Relaxed structures: Hf2GaC

One point defect at a time was put into Hf2GaC: C vacancy; Ga vacancy; Hf vacancy. The perfect cell has 28 atoms. Its lattice was held, and the atoms relaxed.

A neutral C vacancy in Hf2GaC (R-3m), 28-atom cell, relaxed in r2SCAN:
{"group": "R-3", "cell": {"a": 8.675, "c": 20.779}, "sites": [["C", "18f", 0.0477, 0.8085, 0.6668], ["Ga", "3b", 0, 0, 0.5], ["Ga", "18f", 0.0464, 0.8075, 0.1667], ["Hf", "6c", 0, 0, 0.2737], ["Hf", "18f", 0.0466, 0.8085, 0.3932], ["Hf", "18f", 0.0491, 0.8038, 0.9382]]}

A neutral C vacancy in Hf2GaC (R-3m), 28-atom cell, relaxed in PBEsol:
{"group": "R-3", "cell": {"a": 8.607, "c": 20.728}, "sites": [["C", "18f", 0.0477, 0.2391, 0.1667], ["Ga", "3a", 0, 0, 0], ["Ga", "18f", 0.046, 0.2381, 0.6668], ["Hf", "6c", 0, 0, 0.2261], ["Hf", "18f", 0.0469, 0.2384, 0.8931], ["Hf", "18f", 0.049, 0.2446, 0.4385]]}

A neutral Ga vacancy in Hf2GaC (R-3m), 28-atom cell, relaxed in r2SCAN:
{"group": "R-3", "cell": {"a": 8.675, "c": 20.779}, "sites": [["C", "3b", 0, 0, 0.5], ["C", "18f", 0.0463, 0.8074, 0.1662], ["Ga", "18f", 0.0468, 0.8125, 0.6672], ["Hf", "6c", 0, 0, 0.2249], ["Hf", "18f", 0.0463, 0.8082, 0.4398], ["Hf", "18f", 0.0468, 0.8061, 0.8944]]}

A neutral Ga vacancy in Hf2GaC (R-3m), 28-atom cell, relaxed in PBEsol:
{"group": "R-3", "cell": {"a": 8.607, "c": 20.728}, "sites": [["C", "3b", 0, 0, 0.5], ["C", "18f", 0.0462, 0.2386, 0.1662], ["Ga", "18f", 0.0465, 0.2343, 0.6672], ["Hf", "6c", 0, 0, 0.2249], ["Hf", "18f", 0.0467, 0.2382, 0.44], ["Hf", "18f", 0.0468, 0.2404, 0.8942]]}

A neutral Hf vacancy in Hf2GaC (R-3m), 28-atom cell, relaxed in r2SCAN:
{"group": "R3", "cell": {"a": 8.675, "c": 20.779}, "sites": [["C", "3a", 0, 0, 0.502], ["C", "9b", 0.0491, 0.7988, 0.1637], ["C", "9b", 0.139, 0.4282, 0.5008], ["Ga", "3a", 0, 0, 0.0002], ["Ga", "9b", 0.0466, 0.8012, 0.6676], ["Ga", "9b", 0.153, 0.434, 0.998], ["Hf", "3a", 0, 0, 0.7722], ["Hf", "9b", 0.0469, 0.8065, 0.8932], ["Hf", "9b", 0.0541, 0.816, 0.4387], ["Hf", "9b", 0.1447, 0.4235, 0.2278], ["Hf", "9b", 0.1496, 0.4364, 0.7765]]}

A neutral Hf vacancy in Hf2GaC (R-3m), 28-atom cell, relaxed in PBEsol:
{"group": "R3", "cell": {"a": 8.607, "c": 20.728}, "sites": [["C", "3a", 0, 0, 0.4982], ["C", "9b", 0.0445, 0.2385, 0.1658], ["C", "9b", 0.1332, 0.7152, 0.5027], ["Ga", "3a", 0, 0, 0.9999], ["Ga", "9b", 0.0506, 0.231, 0.6686], ["Ga", "9b", 0.1374, 0.7128, 0.9991], ["Hf", "3a", 0, 0, 0.227], ["Hf", "9b", 0.0464, 0.2309, 0.8905], ["Hf", "9b", 0.054, 0.2428, 0.4393], ["Hf", "9b", 0.1396, 0.7134, 0.7735], ["Hf", "9b", 0.1487, 0.7204, 0.2277]]}
